Relaxed structures: PdTe

In PdTe, a fraction x of the Pd atoms was replaced by Pt. Every composition used one cell of 8 atoms with 4 of these sites, and the atoms and the lattice relaxed.

PdTe (Cmcm), relaxed in PBEsol (our DFT code):
{"group": "Cmcm", "cell": {"a": 4.151, "b": 7.21, "c": 5.617}, "sites": [["Pd", "4a", 0, 0, 0], ["Te", "4c", 0, 0.3331, 0.25]]}

PdTe (Cmcm), relaxed in SOGGA (VASP):
{"group": "Cmcm", "cell": {"a": 4.134, "b": 7.183, "c": 5.577}, "sites": [["Pd", "4a", 0, 0, 0], ["Te", "4c", 0, 0.3331, 0.25]]}

PdTe (Cmcm), relaxed in r2SCAN (our DFT code):
{"group": "Cmcm", "cell": {"a": 4.177, "b": 7.253, "c": 5.739}, "sites": [["Pd", "4a", 0, 0, 0], ["Te", "4c", 0, 0.3333, 0.25]]}

PdTe (Cmcm), relaxed in optB88-vdW (CP2K):
{"group": "Cmcm", "cell": {"a": 4.257, "b": 7.383, "c": 5.851}, "sites": [["Pd", "4a", 0, 0, 0], ["Te", "4c", 0, 0.3333, 0.25]]}

Pd3PtTe4 (C2/m), relaxed in r2SCAN (our DFT code):
{"group": "C2/m", "cell": {"a": 13.574, "b": 4.187, "c": 7.257, "beta": 122.3}, "sites": [["Pd", "2d", 0, 0.5, 0.5], ["Pd", "4i", 0.2479, 0.5, 0.7548], ["Pt", "2a", 0, 0, 0], ["Te", "4i", 0.1212, 0, 0.7896], ["Te", "4i", 0.1235, 0.5, 0.2874]]}

Pd3PtTe4 (C2/m), relaxed in HSE06 (our DFT code):
{"group": "C2/m", "cell": {"a": 13.489, "b": 4.16, "c": 7.226, "beta": 122.16}, "sites": [["Pd", "2d", 0, 0.5, 0.5], ["Pd", "4i", 0.2482, 0.5, 0.7576], ["Pt", "2a", 0, 0, 0], ["Te", "4i", 0.1199, 0, 0.7882], ["Te", "4i", 0.1225, 0.5, 0.2864]]}

PdPtTe2 (C2/m), relaxed in PBEsol (our DFT code):
{"group": "C2/m", "cell": {"a": 7.243, "b": 4.181, "c": 5.607, "beta": 90.03}, "sites": [["Pd", "2c", 0, 0, 0.5], ["Pt", "2a", 0, 0, 0], ["Te", "4i", 0.1667, 0.5, 0.7569]]}

PdPtTe2 (C2/m), relaxed in SOGGA (VASP):
{"group": "C2/m", "cell": {"a": 7.214, "b": 4.165, "c": 5.565, "beta": 90.02}, "sites": [["Pd", "2c", 0, 0, 0.5], ["Pt", "2a", 0, 0, 0], ["Te", "4i", 0.1667, 0.5, 0.7564]]}

PdPtTe2 (C2/m), relaxed in r2SCAN (our DFT code):
{"group": "C2/m", "cell": {"a": 7.265, "b": 4.193, "c": 5.741, "beta": 90.02}, "sites": [["Pd", "2c", 0, 0, 0.5], ["Pt", "2a", 0, 0, 0], ["Te", "4i", 0.1666, 0.5, 0.2398]]}

PdPtTe2 (C2/m), relaxed in optB88-vdW (CP2K):
{"group": "C2/m", "cell": {"a": 7.41, "b": 4.275, "c": 5.837, "beta": 90.06}, "sites": [["Pd", "2c", 0, 0, 0.5], ["Pt", "2a", 0, 0, 0], ["Te", "4i", 0.1665, 0.5, 0.7581]]}

PdPt3Te4 (C2/m), relaxed in r2SCAN (our DFT code):
{"group": "C2/m", "cell": {"a": 13.491, "b": 4.22, "c": 7.297, "beta": 122.67}, "sites": [["Pd", "2d", 0, 0.5, 0.5], ["Pt", "2a", 0, 0, 0], ["Pt", "4i", 0.2483, 0.5, 0.7538], ["Te", "4i", 0.1264, 0, 0.7946], ["Te", "4i", 0.1283, 0.5, 0.2927]]}

PdPt3Te4 (C2/m), relaxed in HSE06 (our DFT code):
{"group": "C2/m", "cell": {"a": 13.424, "b": 4.213, "c": 7.214, "beta": 122.41}, "sites": [["Pd", "2d", 0, 0.5, 0.5], ["Pt", "2a", 0, 0, 0], ["Pt", "4i", 0.248, 0.5, 0.7415], ["Te", "4i", 0.127, 0, 0.4581], ["Te", "4i", 0.1297, 0.5, 0.9652]]}

PtTe (Cmcm), relaxed in PBEsol (our DFT code):
{"group": "Cmcm", "cell": {"a": 4.222, "b": 7.327, "c": 5.533}, "sites": [["Pt", "4a", 0, 0, 0], ["Te", "4c", 0, 0.3333, 0.25]]}

PtTe (Cmcm), relaxed in HSE06 (our DFT code):
{"group": "Cmcm", "cell": {"a": 4.215, "b": 7.309, "c": 5.595}, "sites": [["Pt", "4a", 0, 0, 0], ["Te", "4c", 0, 0.333, 0.25]]}
